Relaxed structures: Pb2SeTe

Films of Pb2SeTe with (11-20) faces were cut to different thicknesses. Each has the bulk's composition, and bare surfaces. Indices refer to the conventional cell of the ordered crystal (R-3m). On the cubic axes of the simpler crystal in which Se and Te aren't told apart, (11-20) is of the type {110}. The in-plane lattice was held at the bulk's, and all atoms relaxed.

Pb2SeTe (R-3m), relaxed in LDA (Quantum ESPRESSO):
{"group": "R-3m", "cell": {"a": 4.388, "c": 21.459}, "sites": [["Pb", "6c", 0, 0, 0.2556], ["Se", "3a", 0, 0, 0], ["Te", "3b", 0, 0, 0.5]]}

The (11-20) surface of Pb2SeTe (R-3m), 4.4 Å film, relaxed in LDA (Quantum ESPRESSO):
8
Lattice="7.5895 -0.0015 0 -2.5354 7.1647 0 0 0 15.1984" pbc="T T F"
Te 3.795 -0.001 6.455
Pb 1.187 1.833 6.723
Se -1.268 3.582 6.736
Pb 3.867 5.33 6.723
Se 0 0 8.463
Pb 5.135 1.748 8.475
Pb -0.081 5.415 8.475
Te 2.527 3.582 8.744

The (11-20) surface of Pb2SeTe (R-3m), 6.6 Å film, relaxed in LDA (Quantum ESPRESSO):
12
Lattice="7.5895 -0.0015 0 -2.5354 7.1647 0 0 0 17.3968" pbc="T T F"
Te 3.795 -0.001 6.466
Pb 1.095 1.774 6.646
Pb 3.959 5.389 6.646
Se -1.268 3.582 6.705
Se 0 0 8.698
Pb 5.089 1.771 8.698
Te 2.527 3.582 8.698
Pb -0.035 5.392 8.698
Se -1.268 3.582 10.692
Pb 1.095 1.774 10.75
Pb 3.959 5.389 10.75
Te 3.795 -0.001 10.931

The (11-20) surface of Pb2SeTe (R-3m), 8.8 Å film, relaxed in LDA (Quantum ESPRESSO):
16
Lattice="7.5895 -0.0015 0 -2.5354 7.1647 0 0 0 19.5953" pbc="T T F"
Te 3.795 -0.001 6.389
Se -1.268 3.582 6.576
Pb 1.129 1.755 6.72
Pb 3.925 5.408 6.72
Pb 5.138 1.789 8.421
Pb -0.084 5.374 8.421
Se 0 0 8.635
Te 2.527 3.582 8.656
Te 3.795 -0.001 10.939
Se -1.268 3.582 10.96
Pb 1.183 1.792 11.174
Pb 3.871 5.372 11.174
Pb 5.193 1.825 12.875
Pb -0.139 5.338 12.875
Se 0 0 13.019
Te 2.527 3.582 13.207
